Tetragonal CdBeTiPb2 from first principles

CdBeTiPb2 was built from CaBeTiPb2 (P4/nmm; itself made from CaBe2Ge2 by substitution) by replacing Ca by Cd.

Structure relaxed by PBE in the program VASP. Also run on that structure: r2SCAN+rVV10 (VASP). Relaxed separately: the machine-learned potential PET-OMat-S.

Computing times, on virtual CPUs of a shared server
Method | k-points | One run
PBE (VASP) | 7×7×3 | 3.7 min on 6 CPUs
r2SCAN+rVV10 (VASP) | 7×7×3 | 91 min on 2 CPUs
PET-OMat-S | n/a | under 1 s on 1 CPU
One run is the wall time to compute the 10-atom cell from scratch, at fixed geometry with those k-points, plus any analysis of its bands, orbitals and charges, which differs between methods.

An atom moved by 1.1 Å as the cell relaxed, so its bonds may not be those that it was built with. The density of states is a broadened average over interpolated bands, and can be 20% or more from the value at the Fermi level itself. Bulk CdBeTiPb2 was computed with parallel spins. At its relaxed geometry under PBE, one antiparallel start ends within 15 meV per magnetic atom, so the true order is left open.

Property | Method and value
Formation energy (eV/atom) | PBE gives 0.360, PET-OMat-S gives 0.347
Spin moment per atom (μB) | PBE gives 0.12, r2SCAN+rVV10 gives 0.24
Volume per atom (Å³) | PBE gives 24.42, PET-OMat-S gives 24.23
Density of states at E_F (states/eV per atom) | PBE gives 0.76, r2SCAN+rVV10 gives 0.41

It has no band gap in PBE, and the states at the Fermi level are mainly Ti d. In Quantum ESPRESSO, PBE converged to another spin state. With 10×10×4 k-points in place of 7×7×3, PBE gives a spin moment per atom of 0.15 μB.

At 0 K, PET-OMat-S finds a vibration that is very soft or unstable. In PBE it is unstable against its elements.

The crystal is tetragonal (P4/nmm). Its primitive cell in POSCAR format:
CdBeTiPb2
1.0
4.5166 0 0
0 4.5166 0
0 0 11.9695
Be Cd Ti Pb
2 2 2 4
Direct
0 0.5 0.8759
0.5 0 0.1241
0.5 0 0.66
0 0.5 0.34
0.5 0.5 0.5
0 0 0.5
0.5 0.5 0
0 0 0
0.5 0 0.3295
0 0.5 0.6705